Relaxed structures: Zr6NiGa2

One point defect at a time was put into Zr6NiGa2: Zr vacancy (14-fold site); Ga interstitial. The perfect cell has 27 atoms. Its lattice was held, and the atoms relaxed.

Zr6NiGa2 (P-62m), relaxed in r2SCAN+rVV10:
{"group": "P-62m", "cell": {"a": 7.796, "c": 3.376}, "sites": [["Ga", "2d", "1/3", "2/3", 0.5], ["Ni", "1a", 0, 0, 0], ["Zr", "3f", 0, 0.5951, 0], ["Zr", "3g", 0, 0.253, 0.5]]}

A neutral Zr vacancy (14-fold site) in Zr6NiGa2 (P-62m), 27-atom cell, relaxed in r2SCAN:
{"group": "Amm2", "cell": {"a": 10.162, "b": 13.545, "c": 7.82}, "sites": [["Ga", "4d", 0, 0.176, 0.5061], ["Ga", "8f", 0.3264, 0.1685, 0.5015], ["Ni", "2b", 0.5, 0, 0.9946], ["Ni", "4c", 0.1594, 0, 0.018], ["Zr", "2b", 0.5, 0, 0.5979], ["Zr", "4c", 0.1591, 0, 0.5765], ["Zr", "4c", 0.3462, 0, 0.2525], ["Zr", "4d", 0, 0.1227, 0.864], ["Zr", "4e", 0.5, 0.2062, 0.2016], ["Zr", "8f", 0.1632, 0.192, 0.2043], ["Zr", "8f", 0.3276, 0.1241, 0.8732]]}

A neutral Zr vacancy (14-fold site) in Zr6NiGa2 (P-62m), 27-atom cell, relaxed in PBEsol:
{"group": "Amm2", "cell": {"a": 10.021, "b": 13.412, "c": 7.744}, "sites": [["Ga", "4d", 0, 0.1758, 0.495], ["Ga", "8f", 0.3264, 0.1685, 0.4979], ["Ni", "2b", 0.5, 0, 0.0044], ["Ni", "4c", 0.1585, 0, 0.9826], ["Zr", "2b", 0.5, 0, 0.4004], ["Zr", "4c", 0.1584, 0, 0.424], ["Zr", "4c", 0.3449, 0, 0.7443], ["Zr", "4d", 0, 0.1237, 0.1373], ["Zr", "4e", 0.5, 0.206, 0.7975], ["Zr", "8f", 0.1631, 0.1913, 0.7969], ["Zr", "8f", 0.3273, 0.1252, 0.1273]]}

A neutral Zr vacancy (14-fold site) in Zr6NiGa2 (P-62m), 27-atom cell, relaxed in r2SCAN+rVV10:
{"group": "Amm2", "cell": {"a": 10.128, "b": 13.504, "c": 7.796}, "sites": [["Ga", "4d", 0, 0.1762, 0.506], ["Ga", "8f", 0.3264, 0.1686, 0.5016], ["Ni", "2b", 0.5, 0, 0.9944], ["Ni", "4c", 0.1585, 0, 0.0194], ["Zr", "2b", 0.5, 0, 0.5983], ["Zr", "4c", 0.1589, 0, 0.5752], ["Zr", "4c", 0.3462, 0, 0.2529], ["Zr", "4d", 0, 0.1228, 0.8634], ["Zr", "4e", 0.5, 0.2062, 0.2017], ["Zr", "8f", 0.1629, 0.1915, 0.2042], ["Zr", "8f", 0.3273, 0.1242, 0.8731]]}

A neutral Ga interstitial in Zr6NiGa2 (P-62m), 27-atom cell, relaxed in r2SCAN:
{"group": "P-6", "cell": {"a": 7.82, "c": 10.162}, "sites": [["Ga", "1d", "1/3", "2/3", 0.5], ["Ga", "1e", "2/3", "1/3", 0], ["Ga", "1f", "2/3", "1/3", 0.5], ["Ga", "2h", "1/3", "2/3", 0.1854], ["Ga", "2i", "2/3", "1/3", 0.2368], ["Ni", "1a", 0, 0, 0], ["Ni", "2g", 0, 0, 0.3245], ["Zr", "3j", 0.0542, 0.6324, 0], ["Zr", "3k", 0.2511, 0.0069, 0.5], ["Zr", "6l", 0.0184, 0.6159, 0.3426], ["Zr", "6l", 0.2686, 0.0188, 0.1625]]}

A neutral Ga interstitial in Zr6NiGa2 (P-62m), 27-atom cell, relaxed in PBEsol:
{"group": "P-6", "cell": {"a": 7.744, "c": 10.021}, "sites": [["Ga", "1d", "1/3", "2/3", 0.5], ["Ga", "1e", "2/3", "1/3", 0], ["Ga", "1f", "2/3", "1/3", 0.5], ["Ga", "2h", "1/3", "2/3", 0.1838], ["Ga", "2i", "2/3", "1/3", 0.2391], ["Ni", "1a", 0, 0, 0], ["Ni", "2g", 0, 0, 0.3252], ["Zr", "3j", 0.0533, 0.635, 0], ["Zr", "3k", 0.2549, 0.0081, 0.5], ["Zr", "6l", 0.0209, 0.6203, 0.3417], ["Zr", "6l", 0.271, 0.0193, 0.1625]]}

A neutral Ga interstitial in Zr6NiGa2 (P-62m), 27-atom cell, relaxed in r2SCAN+rVV10:
{"group": "P-6", "cell": {"a": 7.796, "c": 10.128}, "sites": [["Ga", "1d", "1/3", "2/3", 0.5], ["Ga", "1e", "2/3", "1/3", 0], ["Ga", "1f", "2/3", "1/3", 0.5], ["Ga", "2h", "1/3", "2/3", 0.1851], ["Ga", "2i", "2/3", "1/3", 0.2369], ["Ni", "1a", 0, 0, 0], ["Ni", "2g", 0, 0, 0.3244], ["Zr", "3j", 0.0539, 0.6326, 0], ["Zr", "3k", 0.2517, 0.0071, 0.5], ["Zr", "6l", 0.0186, 0.6163, 0.3424], ["Zr", "6l", 0.2691, 0.0189, 0.1625]]}
